Relaxed structures: Sn3Si7

In Sn3Si7, every Sn atom was replaced by C, Ge or Pb. Each began in the structure of Sn3Si7, and the atoms and the lattice relaxed within its symmetry.

C3Si7 (I-4m2), unstable to distortion according to a learned potential, relaxed in PBEsol (VASP):
{"group": "I-4m2", "cell": {"a": 3.398, "c": 25.104}, "sites": [["C", "2a", 0, 0, 0], ["C", "4f", 0, 0.5, 0.0315], ["Si", "2c", 0, 0.5, 0.25], ["Si", "4e", 0, 0, 0.1898], ["Si", "4e", 0, 0, 0.4318], ["Si", "4f", 0, 0.5, 0.6308]]}

Pb3Si7 (I-4m2), unstable to distortion according to a learned potential, relaxed in PBEsol (VASP):
{"group": "I-4m2", "cell": {"a": 3.744, "c": 35.94}, "sites": [["Pb", "2a", 0, 0, 0], ["Pb", "4f", 0, 0.5, 0.0775], ["Si", "2c", 0, 0.5, 0.25], ["Si", "4e", 0, 0, 0.2114], ["Si", "4e", 0, 0, 0.3656], ["Si", "4f", 0, 0.5, 0.6722]]}

Pb3Si7 (I-4m2), held on the lattice of Sn3Si7, relaxed in r2SCAN (VASP):
{"group": "I-4m2", "cell": {"a": 4.057, "c": 29.139}, "sites": [["Pb", "2b", 0, 0, 0.5], ["Pb", "4f", 0, 0.5, 0.5707], ["Si", "2d", 0, 0.5, 0.75], ["Si", "4e", 0, 0, 0.1252], ["Si", "4e", 0, 0, 0.2916], ["Si", "4f", 0, 0.5, 0.1665]]}

Pb3Si7 (I-4m2), held on the lattice of Sn3Si7, relaxed in PBEsol (VASP):
{"group": "I-4m2", "cell": {"a": 4.048, "c": 29.007}, "sites": [["Pb", "2b", 0, 0, 0.5], ["Pb", "4f", 0, 0.5, 0.5709], ["Si", "2d", 0, 0.5, 0.75], ["Si", "4e", 0, 0, 0.1257], ["Si", "4e", 0, 0, 0.2914], ["Si", "4f", 0, 0.5, 0.1669]]}
